CoCuSi2As2 (R3m)

CoCuSi2As2 was built from CoAgSi2As2 (R3m; itself made from NiSi2 by substitution) by replacing Ag by Zn, then replacing Zn by Cu.

Method
We optimised the atoms and lattice with plane-wave PBEsol in VASP, keeping the symmetry. For comparison we relaxed it with the machine-learned potential SevenNet-l3i5.

Computing times, on virtual CPUs of a shared server
Method | k-points | One run
PBEsol (VASP) | 12×12×12 | 1.9 min on 2 CPUs
SevenNet-l3i5 | n/a | under 1 s on 1 CPU
One run is the wall time to compute the 6-atom cell from scratch, at fixed geometry with those k-points, plus any analysis of its bands, orbitals and charges, which differs between methods.

The density of states is a broadened average over interpolated bands, and can be 20% or more from the value at the Fermi level itself. The properties listed below are for a state with no moment on Co.

Structure
The crystal is trigonal (R3m). Its primitive cell in POSCAR format:
CoCuSi2As2
1.0
1.9479 3.3738 0
-1.9479 3.3738 0
0 -2.2492 6.8897
Si Co As Cu
2 1 2 1
Direct
0.6274 0.6274 0.8821
0.1156 0.1156 0.3468
0.9995 0.9995 0.9985
0.8839 0.8839 0.6516
0.3745 0.3745 0.1235
0.4992 0.4992 0.4975

Properties
Formation energy (eV/atom): PBEsol gives −0.037, SevenNet-l3i5 gives −0.155
Volume per atom (Å³): PBEsol gives 15.09, SevenNet-l3i5 gives 15.20
Bulk modulus (GPa): SevenNet-l3i5 gives 133
Density of states at E_F (states/eV per atom): PBEsol gives 0.55

It has no band gap in PBEsol.

Stability
At 0 K, SevenNet-l3i5 finds no imaginary vibration in a supercell of 24 atoms.